Relaxed structures: AlCu

In AlCu, every Al atom was replaced by Ti or Zn. Each began in the structure of AlCu, and the atoms and the lattice relaxed within its symmetry.

AlCu (Pmma), relaxed in PBEsol (our DFT code):
{"group": "Pmma", "cell": {"a": 4.303, "b": 2.702, "c": 4.458}, "sites": [["Al", "2e", 0.25, 0, 0.6957], ["Cu", "2f", 0.25, 0.5, 0.1834]]}

TiCu (Pmma), spin-polarized, relaxed in LDA (VASP):
{"group": "Pmma", "cell": {"a": 4.343, "b": 2.585, "c": 4.703}, "sites": [["Cu", "2f", 0.25, 0.5, 0.1685], ["Ti", "2e", 0.25, 0, 0.6916]]}

ZnCu (Pmma), relaxed in PBEsol (our DFT code):
{"group": "Pmma", "cell": {"a": 4.201, "b": 2.72, "c": 4.308}, "sites": [["Cu", "2f", 0.25, 0.5, 0.1924], ["Zn", "2e", 0.25, 0, 0.698]]}

ZnCu (Pmma), relaxed in LDA (VASP):
{"group": "Pmma", "cell": {"a": 4.155, "b": 2.691, "c": 4.26}, "sites": [["Cu", "2f", 0.25, 0.5, 0.1924], ["Zn", "2e", 0.25, 0, 0.698]]}

ZnCu (Pmma), relaxed in r2SCAN (our DFT code):
{"group": "Pmma", "cell": {"a": 4.212, "b": 2.762, "c": 4.281}, "sites": [["Cu", "2f", 0.25, 0.5, 0.2036], ["Zn", "2e", 0.25, 0, 0.7084]]}

ZnCu (Pmma), held on the lattice of AlCu, relaxed in PBEsol (our DFT code):
{"group": "Pmma", "cell": {"a": 4.303, "b": 2.702, "c": 4.458}, "sites": [["Cu", "2f", 0.25, 0.5, 0.1823], ["Zn", "2e", 0.25, 0, 0.6896]]}

ZnCu (Pmma), held on the lattice of AlCu, relaxed in LDA (VASP):
{"group": "Pmma", "cell": {"a": 4.261, "b": 2.681, "c": 4.419}, "sites": [["Cu", "2f", 0.25, 0.5, 0.1831], ["Zn", "2e", 0.25, 0, 0.6904]]}
